Crystal record: CsRbCu2SbP (P-3m1)

This crystal was built from CsRbZn2P2 (P-3m1) by making a 2 + 2 superlattice of P and Sb (0001) planes, then replacing Zn by Cu.

Structure relaxed by PBEsol in the program VASP. Relaxed separately: the machine-learned potential PET-OMat-S, r2SCAN (VASP) and SOGGA (VASP).

Computing times, on virtual CPUs of a shared Intel Xeon server
Method | k-points | One run
PBEsol (VASP) | 8×8×1 | 4 min on 1 CPU
SOGGA (VASP) | 8×8×1 | 4.5 min on 1 CPU
r2SCAN (VASP) | 8×8×1 | 3.2 min on 8 CPUs
HSE06 (VASP) | 4×4×1 | 7.5 min on 12 CPUs
PET-OMat-S | n/a | under 1 s on 1 CPU
One run is the wall time to compute the 12-atom cell from scratch, at fixed geometry with those k-points, plus any analysis of its bands, orbitals and charges, which differs between methods.

PBEsol: This metal's shear constants change too much with the k-mesh or smearing to give. The formation energy's elemental references include orthorhombic P. SOGGA is a GGA for solids, which keeps the gradient expansion to second order. The density of states is a broadened average over interpolated bands, and can be 20% or more from the value at the Fermi level itself.

Formation energy (eV/atom): PBEsol gives −0.098, PET-OMat-S gives −0.102, r2SCAN gives −0.192, SOGGA gives −0.049
Volume per atom (Å³): PBEsol gives 28.29, PET-OMat-S gives 29.66, r2SCAN gives 29.23, SOGGA gives 27.93
Bulk modulus (GPa): PBEsol gives 37, PET-OMat-S gives 31
Density of states within 0.4 eV of E_F (states/eV per atom): PBEsol gives 0.66, r2SCAN gives 0.67, SOGGA gives 0.65

It has no band gap in PBEsol, and the states at the Fermi level are mainly Cu d, P p and Sb p.

At 0 K, PET-OMat-S finds a vibration that is very soft or unstable.

data_CsRbCu2SbP
_symmetry_space_group_name_H-M 'P-3m1'
_symmetry_Int_Tables_number 164
_cell_length_a 4.144
_cell_length_b 4.144
_cell_length_c 22.823
_cell_angle_alpha 90
_cell_angle_beta 90
_cell_angle_gamma 120
loop_
_atom_site_label
_atom_site_fract_x
_atom_site_fract_y
_atom_site_fract_z
Sb1 0.3333 0.6667 0.3667
P1 0.6667 0.3333 0.1235
Cu1 0.3333 0.6667 0.1233
Cu2 0.6667 0.3333 0.3648
Rb1 0 0 0.2368
Cs1 0 0 0
Cs2 0 0 0.5